Relaxed structures: TiO2

Shear strain was applied to TiO2 between [001] and [100]. The strain is the decrease of the right angle between them, in hundredths of a radian. Only the atoms relaxed in the strained cells.

TiO2 (Pbca), +1.8% shear strain between [001] and [100], relaxed in r2SCAN (VASP):
{"group": "P2_1/c", "cell": {"a": 5.156, "b": 9.194, "c": 5.457, "beta": 91.03}, "sites": [["O", "4e", 0.0347, 0.7303, 0.8906], ["O", "4e", 0.1828, 0.5107, 0.6496], ["O", "4e", 0.3178, 0.0099, 0.6491], ["O", "4e", 0.4641, 0.2302, 0.8891], ["Ti", "4e", 0.1389, 0.129, 0.9018], ["Ti", "4e", 0.3624, 0.6289, 0.9034]]}

TiO2 (Pbca), +1.8% shear strain between [001] and [100], relaxed in PBEsol (VASP):
{"group": "P2_1/c", "cell": {"a": 5.127, "b": 9.173, "c": 5.444, "beta": 91.03}, "sites": [["O", "4e", 0.0345, 0.73, 0.8918], ["O", "4e", 0.1845, 0.5108, 0.6488], ["O", "4e", 0.316, 0.0099, 0.6483], ["O", "4e", 0.4642, 0.2299, 0.89], ["Ti", "4e", 0.1389, 0.129, 0.9033], ["Ti", "4e", 0.3623, 0.6288, 0.9048]]}

TiO2 (Pbca), +3.6% shear strain between [001] and [100], relaxed in r2SCAN (VASP):
{"group": "P2_1/c", "cell": {"a": 5.156, "b": 9.194, "c": 5.458, "beta": 92.06}, "sites": [["O", "4e", 0.034, 0.7303, 0.8915], ["O", "4e", 0.183, 0.5111, 0.65], ["O", "4e", 0.3182, 0.0094, 0.6489], ["O", "4e", 0.4635, 0.2301, 0.8882], ["Ti", "4e", 0.1397, 0.1289, 0.9011], ["Ti", "4e", 0.3628, 0.6289, 0.9044]]}

TiO2 (Pbca), +3.6% shear strain between [001] and [100], relaxed in PBEsol (VASP):
{"group": "P2_1/c", "cell": {"a": 5.127, "b": 9.173, "c": 5.444, "beta": 92.06}, "sites": [["O", "4e", 0.0341, 0.7301, 0.8926], ["O", "4e", 0.185, 0.5112, 0.6488], ["O", "4e", 0.3161, 0.0096, 0.6478], ["O", "4e", 0.4634, 0.2299, 0.889], ["Ti", "4e", 0.1396, 0.1292, 0.9028], ["Ti", "4e", 0.3628, 0.6287, 0.9057]]}

TiO2 (Pbca), +5.4% shear strain between [001] and [100], relaxed in r2SCAN (VASP):
{"group": "P2_1/c", "cell": {"a": 5.157, "b": 9.194, "c": 5.459, "beta": 93.09}, "sites": [["O", "4e", 0.0336, 0.7303, 0.8921], ["O", "4e", 0.1834, 0.5115, 0.6501], ["O", "4e", 0.3184, 0.0089, 0.6486], ["O", "4e", 0.4627, 0.23, 0.8871], ["Ti", "4e", 0.1406, 0.1289, 0.9005], ["Ti", "4e", 0.3632, 0.6289, 0.9056]]}

TiO2 (Pbca), +5.4% shear strain between [001] and [100], relaxed in PBEsol (VASP):
{"group": "P2_1/c", "cell": {"a": 5.128, "b": 9.173, "c": 5.445, "beta": 93.09}, "sites": [["O", "4e", 0.0337, 0.7302, 0.8932], ["O", "4e", 0.1852, 0.5115, 0.6491], ["O", "4e", 0.3164, 0.0091, 0.6477], ["O", "4e", 0.4626, 0.2298, 0.8877], ["Ti", "4e", 0.1404, 0.1293, 0.9024], ["Ti", "4e", 0.3632, 0.6286, 0.9068]]}
